Trigonal Rb2Li2AsBr from first principles

This crystal was derived from K2Li2AsCl (R3m; itself made from Li2S by substitution) by replacing Cl by Br, then replacing K by Rb.

Method
The geometry is from PBEsol (VASP, 520 eV cutoff) under symmetry constraints. Single-point runs followed with the hybrid HSEsol (our DFT code) and r2SCAN (GPAW). Values from the machine-learned potential PET-MAD-S 1.6 follow a separate relaxation.

Computing times, on virtual CPUs of a shared Intel Xeon (Granite Rapids) server
Method | k-points | One run
PBEsol (VASP) | 6×6×6 | not given
r2SCAN (GPAW) | 6×6×6 | 6.9 min on 2 CPUs
HSEsol (our DFT code) | 3×3×3 | not given
PET-MAD-S 1.6 | n/a | under 1 s on 1 CPU
One run is the wall time to compute the 6-atom cell from scratch, at fixed geometry with those k-points, plus any analysis of its bands, orbitals and charges, which differs between methods.

A machine-learned potential finds that this structure, once disturbed, distorts and gains at least 164 meV per atom. The formation energy's elemental references include the Br2 molecule.

Structure
The crystal is trigonal, R3m (No. 160, hexagonal axes), with a = 5.273 Å, c = 27.353 Å. Its sites are Li 3a (0, 0, 0.3410), 3a (0, 0, 0.9066); Br 3a (0, 0, 0.5094); Rb 3a (0, 0, 0.1163), 3a (0, 0, 0.6292); As 3a (0, 0, 0.9976).

Stability
At 0 K, PET-MAD-S 1.6 finds it unstable, with imaginary vibration at the zone centre (down to 40i cm⁻¹).

Properties
Property | PBEsol | HSEsol | PET-MAD-S 1.6 | r2SCAN
Band gap (eV) | 0.24 | 0.77 | n/a | 0.54
Formation energy (eV/atom) | −0.684 | n/a | −0.836 | n/a
Volume per atom (Å³) | 36.59 | n/a | 37.98 | n/a

Local-orbital LDA in the program SIESTA disagrees on the volume per atom, giving 33.85 Å³.